Crystal record: AlGa4P3As2 (R3m)

This crystal was modelled from InGa4P3As2 (R3m; itself made from GaP by substitution) by replacing In by Al.

VASP relaxed the cell in PBEsol, with PBE PAW potentials (Al, P, Ga_d, As), a 450 eV cutoff, Gaussian smearing of 0.1 eV. That geometry also served for r2SCAN (VASP). A copy was also relaxed with the machine-learned potential PET-OMat-S.

Computing times, on virtual CPUs of a shared server
Method | k-points | One run
PBEsol (VASP) | 9×9×9 | 3.1 min on 4 CPUs
r2SCAN (VASP) | 9×9×9 | 14 min on 6 CPUs
PET-OMat-S | n/a | under 1 s on 1 CPU
One run is the wall time to compute the 10-atom cell from scratch, at fixed geometry with those k-points, plus any analysis of its bands, orbitals and charges, which differs between methods.

The formation energy's elemental references include orthorhombic P.

The crystal is trigonal (R3m). Its primitive cell in JSON:
{"lattice_angstrom": [[-3.9107, 0.0, 0.0], [-1.9553, 0.0, -3.3868], [1.9553, -15.9741, 1.1289]], "species": ["P", "P", "P", "Ga", "Ga", "Ga", "Ga", "As", "As", "Al"], "fractional": [[0.55, 0.55, 0.65], [0.7491, 0.7491, 0.2473], [0.3507, 0.3507, 0.0522], [0.0017, 0.0017, 0.005], [0.5993, 0.5993, 0.7978], [0.7982, 0.7982, 0.3945], [0.4, 0.4, 0.1999], [0.9506, 0.9506, 0.8518], [0.1496, 0.1496, 0.4488], [0.2009, 0.2009, 0.6026]]}

Property | PBEsol | PET-OMat-S | r2SCAN
Band gap (eV) | 1.21 | n/a | 1.65
Formation energy (eV/atom) | −0.391 | −0.415 | n/a
Volume per atom (Å³) | 21.16 | 21.96 | n/a
Bulk modulus (GPa) | n/a | 70 | n/a

In PBEsol the gap is direct; the conduction edge is mainly Ga s and P s.

At 0 K, PET-OMat-S finds no imaginary vibration in a supercell of 40 atoms.